Relaxed structures: TiTe2

Biaxial strain was applied to TiTe2 in the (0001) plane. Positive strain is tensile. The atoms and the rest of the lattice relaxed, so that the only stress is the imposed one.

TiTe2 (P-3m1), -0.8% biaxial strain in the (0001) plane, relaxed in r2SCAN+D3(BJ) (VASP):
{"group": "P-3m1", "cell": {"a": 3.749, "c": 6.588}, "sites": [["Te", "2d", "1/3", "2/3", 0.7408], ["Ti", "1a", 0, 0, 0]]}

TiTe2 (P-3m1), -0.8% biaxial strain in the (0001) plane, relaxed in rev-vdW-DF2 (VASP):
{"group": "P-3m1", "cell": {"a": 3.723, "c": 6.551}, "sites": [["Te", "2d", "1/3", "2/3", 0.7353], ["Ti", "1a", 0, 0, 0]]}

TiTe2 (P-3m1), -0.8% biaxial strain in the (0001) plane, relaxed in r2SCAN+rVV10 (VASP):
{"group": "P-3m1", "cell": {"a": 3.76, "c": 6.651}, "sites": [["Te", "2d", "1/3", "2/3", 0.743], ["Ti", "1a", 0, 0, 0]]}

TiTe2 (P-3m1), -1.6% biaxial strain in the (0001) plane, relaxed in r2SCAN+D3(BJ) (VASP):
{"group": "P-3m1", "cell": {"a": 3.718, "c": 6.636}, "sites": [["Te", "2d", "1/3", "2/3", 0.7406], ["Ti", "1a", 0, 0, 0]]}

TiTe2 (P-3m1), -1.6% biaxial strain in the (0001) plane, relaxed in rev-vdW-DF2 (VASP):
{"group": "P-3m1", "cell": {"a": 3.693, "c": 6.591}, "sites": [["Te", "2d", "1/3", "2/3", 0.7349], ["Ti", "1a", 0, 0, 0]]}

TiTe2 (P-3m1), -1.6% biaxial strain in the (0001) plane, relaxed in r2SCAN+rVV10 (VASP):
{"group": "P-3m1", "cell": {"a": 3.73, "c": 6.717}, "sites": [["Te", "2d", "1/3", "2/3", 0.7433], ["Ti", "1a", 0, 0, 0]]}

TiTe2 (P-3m1), -2.4% biaxial strain in the (0001) plane, relaxed in r2SCAN+D3(BJ) (VASP):
{"group": "P-3m1", "cell": {"a": 3.688, "c": 6.694}, "sites": [["Te", "2d", "1/3", "2/3", 0.7408], ["Ti", "1a", 0, 0, 0]]}

TiTe2 (P-3m1), -2.4% biaxial strain in the (0001) plane, relaxed in rev-vdW-DF2 (VASP):
{"group": "P-3m1", "cell": {"a": 3.663, "c": 6.636}, "sites": [["Te", "2d", "1/3", "2/3", 0.7347], ["Ti", "1a", 0, 0, 0]]}

TiTe2 (P-3m1), -2.4% biaxial strain in the (0001) plane, relaxed in LDA (GPAW):
{"group": "P-3m1", "cell": {"a": 3.57, "c": 6.416}, "sites": [["Te", "2d", "1/3", "2/3", 0.7279], ["Ti", "1a", 0, 0, 0]]}

TiTe2 (P-3m1), -2.4% biaxial strain in the (0001) plane, relaxed in r2SCAN+rVV10 (VASP):
{"group": "P-3m1", "cell": {"a": 3.7, "c": 6.783}, "sites": [["Te", "2d", "1/3", "2/3", 0.7438], ["Ti", "1a", 0, 0, 0]]}

TiTe2 (P-3m1), -2.4% biaxial strain in the (0001) plane, relaxed in vdW-DF2 (SIESTA):
{"group": "P-3m1", "cell": {"a": 3.871, "c": 7.078}, "sites": [["Te", "2d", "1/3", "2/3", 0.7521], ["Ti", "1a", 0, 0, 0]]}

TiTe2 (P-3m1), -2.4% biaxial strain in the (0001) plane, other dimensions held, relaxed in r2SCAN+D3(BJ) (VASP):
{"group": "P-3m1", "cell": {"a": 3.688, "c": 6.545}, "sites": [["Te", "2d", "1/3", "2/3", 0.7363], ["Ti", "1a", 0, 0, 0]]}

TiTe2 (P-3m1), -2.4% biaxial strain in the (0001) plane, other dimensions held, relaxed in rev-vdW-DF2 (VASP):
{"group": "P-3m1", "cell": {"a": 3.663, "c": 6.514}, "sites": [["Te", "2d", "1/3", "2/3", 0.7311], ["Ti", "1a", 0, 0, 0]]}

TiTe2 (P-3m1), -2.4% biaxial strain in the (0001) plane, other dimensions held, relaxed in r2SCAN+rVV10 (VASP):
{"group": "P-3m1", "cell": {"a": 3.7, "c": 6.601}, "sites": [["Te", "2d", "1/3", "2/3", 0.7382], ["Ti", "1a", 0, 0, 0]]}
